Relaxed structures: ScSb

In ScSb, a fraction x of the Sb atoms was replaced by P. Every composition used one cell of 8 atoms with 4 of these sites, and the atoms and the lattice relaxed.

Sc2SbP (P4/mmm), relaxed in PBE (ABINIT):
{"group": "P4/mmm", "cell": {"a": 3.976, "c": 5.628}, "sites": [["P", "1b", 0, 0, 0.5], ["Sb", "1c", 0.5, 0.5, 0], ["Sc", "1a", 0, 0, 0], ["Sc", "1d", 0.5, 0.5, 0.5]]}
